Relaxed structures: NbSiC2

Films of NbSiC2 with (11-20) faces were cut to different thicknesses. Each has the bulk's composition, and bare surfaces. The in-plane lattice was held at the bulk's, and all atoms relaxed.

The (11-20) surface of NbSiC2 (R3m), 4.8 Å film, relaxed in PBEsol:
12
Lattice="5.8279 -0.0007 0 -1.7397 5.2346 0 0 0 16.1842" pbc="T T F"
C 1.061 5.227 6.428
Nb 3.041 1.982 6.604
C 4.899 2.669 6.592
Si -0.522 4.421 6.844
C 0.103 0.064 8.092
Si -0.041 1.939 8.092
C 1.743 2.66 8.092
Nb 2.136 4.684 8.092
Si -0.522 4.421 9.34
Nb 3.041 1.982 9.58
C 4.899 2.669 9.592
C 1.061 5.227 9.756

The (11-20) surface of NbSiC2 (R3m), 6.4 Å film, relaxed in PBEsol:
16
Lattice="5.8279 -0.0007 0 -1.7397 5.2346 0 0 0 17.7763" pbc="T T F"
C 1.088 5.156 6.472
Nb 3.024 1.915 6.551
C 4.857 2.707 6.692
Si -0.523 4.453 6.861
C 1.806 2.629 8.02
C 0.126 0.07 8.084
Si 0.013 1.949 8.069
Nb 2.179 4.675 8.154
Nb 3.049 2.058 9.623
C -0.744 2.688 9.692
Si -0.857 4.566 9.707
C 2.676 0.011 9.756
Si 0.347 1.835 10.916
C 5.727 0.089 11.084
Nb 2.154 4.532 11.225
C 1.958 2.539 11.304

The (11-20) surface of NbSiC2 (R3m), 8.0 Å film, relaxed in PBEsol:
20
Lattice="5.8279 -0.0007 0 -1.7397 5.2346 0 0 0 19.3685" pbc="T T F"
C 1.056 5.168 6.439
Nb 3.023 1.933 6.536
C 4.863 2.682 6.697
Si -0.538 4.435 6.882
C 1.84 2.621 8.038
C 0.129 0.071 8.124
Si 0.03 1.952 8.098
Nb 2.166 4.66 8.066
Nb 3.044 2.026 9.684
C -0.746 2.65 9.684
Si -0.802 4.567 9.684
C 1.006 5.214 9.684
C 0.129 0.071 11.244
Si 0.03 1.952 11.27
C 1.84 2.621 11.33
Nb 2.166 4.66 11.303
Si -0.538 4.435 12.486
C 4.863 2.682 12.671
Nb 3.023 1.933 12.833
C 1.056 5.168 12.929

The (11-20) surface of NbSiC2 (R3m), 9.6 Å film, relaxed in PBEsol:
24
Lattice="5.8279 -0.0007 0 -1.7397 5.2346 0 0 0 20.9606" pbc="T T F"
C 1.038 5.18 6.417
Nb 3.011 1.944 6.514
C 4.853 2.672 6.735
Si -0.531 4.427 6.915
C 1.806 2.63 8.005
Nb 2.159 4.661 8.047
Si 0.023 1.936 8.126
C 0.131 0.061 8.157
Nb 3.049 2.012 9.591
C -0.745 2.658 9.722
Si -0.777 4.571 9.712
C 1.053 5.195 9.706
C 0.125 0.04 11.238
Si 0.093 1.953 11.248
C 1.923 2.578 11.254
Nb 2.179 4.63 11.369
C -0.739 2.678 12.804
Si -0.846 4.554 12.834
Nb 3.029 2.044 12.913
C 2.676 0.013 12.956
Si 0.339 1.809 14.045
C 5.723 0.055 14.226
Nb 2.141 4.562 14.447
C 1.907 2.563 14.543
